Relaxed structures: Hf2FeIn

Films of Hf2FeIn with (110) faces were cut to different thicknesses. Each has the bulk's composition, and bare surfaces. Indices refer to the conventional cell of the ordered crystal (P4/mmm). The in-plane lattice was held at the bulk's, and all atoms relaxed.

The (110) surface of Hf2FeIn (P4/mmm), 4.3 Å film, relaxed in r2SCAN:
8
Lattice="7.9923 0 0 0 4.2986 0 0 0 15.1399" pbc="T T F"
In 3.996 0 6.467
Hf 1.501 2.149 6.461
Hf 6.491 2.149 6.461
Fe 0 0 6.716
Fe 0 2.149 8.424
Hf 1.501 0 8.679
Hf 6.491 0 8.679
In 3.996 2.149 8.673

The (110) surface of Hf2FeIn (P4/mmm), 4.3 Å film, relaxed in PBEsol:
8
Lattice="7.881 0 0 0 4.2798 0 0 0 15.1399" pbc="T T F"
In 3.941 0 6.472
Hf 1.498 2.14 6.474
Hf 6.383 2.14 6.474
Fe 0 0 6.723
Fe 0 2.14 8.417
Hf 1.498 0 8.666
Hf 6.383 0 8.666
In 3.941 2.14 8.668

The (110) surface of Hf2FeIn (P4/mmm), 6.4 Å film, relaxed in r2SCAN:
12
Lattice="7.9923 0 0 0 4.2986 0 0 0 17.2798" pbc="T T F"
In 3.996 0 6.415
Hf 1.458 2.149 6.398
Hf 6.535 2.149 6.398
Fe 0 0 6.694
Hf 1.597 0 8.64
Hf 6.395 0 8.64
Fe 0 2.149 8.64
In 3.996 2.149 8.64
Fe 0 0 10.586
In 3.996 0 10.865
Hf 1.458 2.149 10.881
Hf 6.535 2.149 10.881

The (110) surface of Hf2FeIn (P4/mmm), 6.4 Å film, relaxed in PBEsol:
12
Lattice="7.881 0 0 0 4.2798 0 0 0 17.2798" pbc="T T F"
In 3.941 0 6.423
Hf 1.452 2.14 6.43
Hf 6.429 2.14 6.43
Fe 0 0 6.707
Hf 1.604 0 8.64
Hf 6.278 0 8.64
Fe 0 2.14 8.64
In 3.941 2.14 8.64
Fe 0 0 10.573
Hf 1.452 2.14 10.85
Hf 6.429 2.14 10.85
In 3.941 0 10.857

The (110) surface of Hf2FeIn (P4/mmm), 8.6 Å film, relaxed in r2SCAN:
16
Lattice="7.9923 0 0 0 4.2986 0 0 0 19.4198" pbc="T T F"
In 3.996 0 6.331
Hf 1.475 2.149 6.411
Hf 6.517 2.149 6.411
Fe 0 0 6.695
Hf 1.606 0 8.6
Hf 6.387 0 8.6
Fe 0 2.149 8.61
In 3.996 2.149 8.563
Fe 0 0 10.809
Hf 1.606 2.149 10.819
Hf 6.387 2.149 10.819
In 3.996 0 10.857
Fe 0 2.149 12.725
Hf 1.475 0 13.009
Hf 6.517 0 13.009
In 3.996 2.149 13.089

The (110) surface of Hf2FeIn (P4/mmm), 8.6 Å film, relaxed in PBEsol:
16
Lattice="7.881 0 0 0 4.2798 0 0 0 19.4198" pbc="T T F"
In 3.941 0 6.351
Hf 1.468 2.14 6.448
Hf 6.413 2.14 6.448
Fe 0 0 6.703
Hf 1.601 0 8.612
Hf 6.28 0 8.612
Fe 0 2.14 8.616
In 3.941 2.14 8.567
Fe 0 0 10.804
Hf 1.601 2.14 10.808
Hf 6.28 2.14 10.808
In 3.941 0 10.852
Fe 0 2.14 12.717
Hf 1.468 0 12.971
Hf 6.413 0 12.971
In 3.941 2.14 13.069

The (110) surface of Hf2FeIn (P4/mmm), 10.7 Å film, relaxed in r2SCAN:
20
Lattice="7.9923 0 0 0 4.2986 0 0 0 21.5597" pbc="T T F"
In 3.996 0 6.362
Hf 1.471 2.149 6.421
Hf 6.521 2.149 6.421
Fe 0 0 6.699
Hf 1.609 0 8.613
Hf 6.383 0 8.613
Fe 0 2.149 8.631
In 3.996 2.149 8.551
Fe 0 0 10.78
In 3.996 0 10.78
Hf 1.595 2.149 10.78
Hf 6.397 2.149 10.78
Hf 1.609 0 12.947
Hf 6.383 0 12.947
Fe 0 2.149 12.929
In 3.996 2.149 13.008
Fe 0 0 14.86
Hf 1.471 2.149 15.139
Hf 6.521 2.149 15.139
In 3.996 0 15.197

The (110) surface of Hf2FeIn (P4/mmm), 10.7 Å film, relaxed in PBEsol:
20
Lattice="7.881 0 0 0 4.2798 0 0 0 21.5597" pbc="T T F"
In 3.941 0 6.389
Hf 1.465 2.14 6.459
Hf 6.416 2.14 6.459
Fe 0 0 6.714
Hf 1.6 0 8.627
Hf 6.281 0 8.627
Fe 0 2.14 8.636
In 3.941 2.14 8.575
Fe 0 0 10.78
In 3.941 0 10.78
Hf 1.577 2.14 10.78
Hf 6.304 2.14 10.78
Hf 1.6 0 12.933
Hf 6.281 0 12.933
Fe 0 2.14 12.924
In 3.941 2.14 12.985
Fe 0 0 14.846
Hf 1.465 2.14 15.1
Hf 6.416 2.14 15.1
In 3.941 0 15.171
